Crystal record: Mn2S3O9 (P63/m)

The starting structure is that of Sc2Se3O9 (P63/m), with Sc replaced by Mn, and Se replaced by S.

VASP relaxed the atoms and the lattice in PBE+U, with PBE PAW potentials (O, S, Mn_pv), a 520 eV cutoff, Gaussian smearing of 0.05 eV, U = 3.9 eV on Mn d and 3×3×3 k-points along the computed cell's own vectors. r2SCAN was run once at that geometry, with no U, from the same starting spins. The spins are collinear and spin–orbit coupling is left out, so no moment has an orbital part. An atom's moment is the part within a sphere round it, so the atoms' moments needn't add up to the cell's. In a test, such moments on V to Ni lay typically 0.2 to 0.4 μB from measured ordered moments. In a test, a search of spin orders like the one below ended with antiparallel spins for three in four known antiferromagnets, and with parallel ones for seven in eight ferromagnets.

Computing times, on virtual CPUs of a shared Intel Xeon server
Method | k-points | Work | Runs | Total CPU time
PBE+U (VASP) | 3×3×3 | 1 cell of 28 atoms, relaxed | 6 | 74 min
r2SCAN (VASP) | 3×3×3 | 1 cell of 28 atoms, fixed geometry | 1 | 41 min
A total includes any relaxation, mostly from another method's geometry, and further runs for band edges, spin states, other properties or references, whose cells and meshes can differ.

The PBE+U formation energy is against the pure elements, each relaxed by the same method but with no U on Mn. It includes the fitted corrections of Wang et al. (2021) that the Materials Project uses: −0.687 eV for each O and −1.668 eV for each Mn. In a test on known compounds, such values lay typically 0.05 eV per atom from measured enthalpies, and over 0.18 in one case of ten. It doesn't show whether the crystal is stable against other compounds.

The crystal is hexagonal, P63/m (No. 176), with a = 8.082 Å, c = 7.731 Å. These and the sites are of the conventional cell, and the computed one has 28 atoms.

Element | Site | Position | Spin moment in PBE+U (μB) | Spin moment in r2SCAN (μB)
O | 12i | 0.4197, 0.1611, 0.0889 | −0.08 | −0.06
O | 6h | 0.1185, 0.5033, 1/4 | −0.06 | −0.03
S | 6h | 0.3335, 0.0430, 1/4 | −0.07 | −0.05
Mn | 4f | 1/3, 2/3, 0.0463 | 4.44 | 4.26

Property | Method and value
Net spin moment of the 28-atom cell | PBE+U gives 16.00 μB, r2SCAN gives 16.00 μB
Formation energy | PBE+U gives −1.768 eV/atom
Volume | PBE+U gives 15.62 Å³ per atom

In PBE+U the state given has parallel spins, and a gap at the computed k-points. Its spins started with sizes of 5 μB on Mn. The crystal was first relaxed from a start with parallel spins, and two other patterns of signs were then tried at that geometry. The first state is the one given. The nearest other had antiparallel spins that cancel, and lay 14 meV per atom of Mn above it. An order that wasn't tried may lie lower. The relaxation kept the symmetry of the atoms and their starting spins. Any distortions of under 0.02 Å were then averaged out.